Relaxed structures: MgB2

In MgB2, every B atom was replaced by C, Ga or In. Each began in the structure of MgB2, and the atoms and the lattice relaxed within its symmetry.

MgB2 (P6/mmm), relaxed in optB88-vdW (Quantum ESPRESSO):
{"group": "P6/mmm", "cell": {"a": 3.069, "c": 3.519}, "sites": [["B", "2d", "1/3", "2/3", 0.5], ["Mg", "1a", 0, 0, 0]]}

MgB2 (P6/mmm), relaxed in BLYP (SIESTA):
{"group": "P6/mmm", "cell": {"a": 3.112, "c": 3.564}, "sites": [["B", "2d", "1/3", "2/3", 0.5], ["Mg", "1a", 0, 0, 0]]}

MgGa2 (P6/mmm), relaxed in PBEsol (our DFT code):
{"group": "P6/mmm", "cell": {"a": 4.51, "c": 3.081}, "sites": [["Ga", "2d", "1/3", "2/3", 0.5], ["Mg", "1a", 0, 0, 0]]}

MgGa2 (P6/mmm), relaxed in optB88-vdW (Quantum ESPRESSO):
{"group": "P6/mmm", "cell": {"a": 4.574, "c": 3.13}, "sites": [["Ga", "2d", "1/3", "2/3", 0.5], ["Mg", "1a", 0, 0, 0]]}

MgGa2 (P6/mmm), relaxed in r2SCAN-L (VASP):
{"group": "P6/mmm", "cell": {"a": 4.504, "c": 3.092}, "sites": [["Ga", "2d", "1/3", "2/3", 0.5], ["Mg", "1a", 0, 0, 0]]}

MgGa2 (P6/mmm), relaxed in HSE06 (our DFT code):
{"group": "P6/mmm", "cell": {"a": 4.495, "c": 3.191}, "sites": [["Ga", "2d", "1/3", "2/3", 0.5], ["Mg", "1a", 0, 0, 0]]}

MgGa2 (P6/mmm), relaxed in BLYP (SIESTA):
{"group": "P6/mmm", "cell": {"a": 4.708, "c": 3.272}, "sites": [["Ga", "2d", "1/3", "2/3", 0.5], ["Mg", "1a", 0, 0, 0]]}

MgC2 (P6/mmm), held on the lattice of MgB2, relaxed in optB88-vdW (Quantum ESPRESSO):
{"group": "P6/mmm", "cell": {"a": 3.069, "c": 3.519}, "sites": [["C", "2d", "1/3", "2/3", 0.5], ["Mg", "1a", 0, 0, 0]]}

MgC2 (P6/mmm), held on the lattice of MgB2, relaxed in r2SCAN-L (VASP):
{"group": "P6/mmm", "cell": {"a": 3.058, "c": 3.492}, "sites": [["C", "2d", "1/3", "2/3", 0.5], ["Mg", "1a", 0, 0, 0]]}

MgC2 (P6/mmm), held on the lattice of MgB2, relaxed in HSE06 (our DFT code):
{"group": "P6/mmm", "cell": {"a": 3.065, "c": 3.515}, "sites": [["C", "2d", "1/3", "2/3", 0.5], ["Mg", "1a", 0, 0, 0]]}

MgC2 (P6/mmm), held on the lattice of MgB2, relaxed in BLYP (SIESTA):
{"group": "P6/mmm", "cell": {"a": 3.112, "c": 3.562}, "sites": [["C", "2d", "1/3", "2/3", 0.5], ["Mg", "1a", 0, 0, 0]]}
